Relaxed structures: Au5In2

Films of Au5In2 with (001) faces were cut to different thicknesses. Each has the bulk's composition, and bare surfaces. Indices refer to the conventional cell of the ordered crystal (C2/c). On the hexagonal axes of the simpler crystal in which In and Au aren't told apart, (001) is of the type {11-23}. The in-plane lattice was held at the bulk's, and all atoms relaxed.

The (001) surface of Au5In2 (C2/c), 3.8 Å film, relaxed in PBEsol:
7
Lattice="7.0547 -0.0006 0 -1.8693 4.784 0 0 0 16.1736" pbc="T T F"
In 3.35 4.344 6.019
Au 0.443 1.937 7.827
Au 0.852 4.674 7.916
Au 5.368 3.845 8.087
Au 5.097 0.999 8.346
Au 2.941 2.733 8.257
In 1.328 0.797 10.154

The (001) surface of Au5In2 (C2/c), 11.3 Å film, relaxed in PBEsol:
21
Lattice="7.0547 -0.0006 0 -1.8693 4.784 0 0 0 23.6987" pbc="T T F"
In 2.779 4.748 6.825
Au -0.012 1.382 7.184
Au 5.146 3.449 7.492
Au 2.728 1.909 7.576
Au 0.697 3.886 8.439
Au 5.013 1.393 9.353
In 0.964 1.23 9.73
In 3.279 3.462 10.106
Au -0.799 3.453 10.868
Au 3.223 0.474 11.376
Au 6.227 0.708 11.849
Au 1.539 2.573 12.322
Au 4.344 2.705 12.831
In -0.529 4.731 13.592
In 2.687 4.66 13.968
Au -0.401 2.035 14.345
Au 2.951 2.01 15.26
Au 0.929 3.963 16.123
Au 5.162 3.455 16.207
Au 5.17 0.65 16.515
In 0.837 1.231 16.873
